Ag2ZrTeO6 (R3)

Ag2ZrTeO6 was modelled from Li2SiTeO6 (R3) by replacing Li by Ag, then replacing Si by Zr.

Structure relaxed by HSE06 in a DFT program. Also run on that structure: the hybrid RS-DDH+SOC. Relaxed separately: r2SCAN and the machine-learned potential MACE-MPA-0.

Computing times, on virtual CPUs of a shared Intel Xeon server
Method | k-points | One run
HSE06 | 3×3×3 | 2.3 min on 1 CPU
r2SCAN | 6×6×6 | 4.2 min on 1 CPU
r2SCAN+D3(BJ)-ATM | 6×6×6 | 2.3 min on 1 CPU
RS-DDH+SOC | 4×4×4 | 11 min on 4 CPUs
MACE-MPA-0 | n/a | 1.6 s on 1 CPU
One run is the wall time to compute the 10-atom cell from scratch, at fixed geometry with those k-points, plus any analysis of its bands, orbitals and charges, which differs between methods. One run of RS-DDH+SOC leaves out the run for its permittivity. Semilocal runs correct the energies, forces and stresses of HSE06 for a coarse k-mesh, and a single run's time leaves them out.

A machine-learned potential finds that this structure, once disturbed, distorts and gains at least 16 meV per atom. RS-DDH is a range-separated dielectric-dependent hybrid on PBE, with a quarter of exact exchange within the Thomas-Fermi range and a share 1/ε∞ beyond it. By the cell's electronic permittivity in r2SCAN, 1/ε∞ is 23.1%. The HSE06 k-mesh is coarse, which can put its gap about 0.05 eV off.

Property | HSE06 | r2SCAN | RS-DDH+SOC | MACE-MPA-0
Band gap (eV) | 2.60 | 1.27 | 3.13 | n/a
Formation energy (eV/atom) | −1.448 | −1.554 | n/a | −1.533
Volume per atom (Å³) | 14.20 | 13.95 | n/a | 14.74
Harmonic-mean electron mass (m_e) | n/a | 0.395 | n/a | n/a
Highest TO phonon at Γ (cm⁻¹) | 695 | 662 | n/a | 612

At 0 K, HSE06 finds no imaginary vibration at the zone centre, though PBEsol in a DFT program finds it unstable against strain.

data_Ag2ZrTeO6
_symmetry_space_group_name_H-M 'R3'
_symmetry_Int_Tables_number 146
_cell_length_a 5.464
_cell_length_b 5.464
_cell_length_c 16.477
_cell_angle_alpha 90
_cell_angle_beta 90
_cell_angle_gamma 120
loop_
_atom_site_label
_atom_site_fract_x
_atom_site_fract_y
_atom_site_fract_z
Ag1 0 0 0.9996
Ag2 0 0 0.2685
O1 0.3982 0.0329 0.1974
O2 0.6131 0.0139 0.0651
Zr1 0 0 0.4736
Te1 0 0 0.794

Zr has 6 O at 2.08 to 2.14 Å; Ag has 6 O at 2.40 to 2.76 Å; Te has 6 O at 1.92 to 1.94 Å.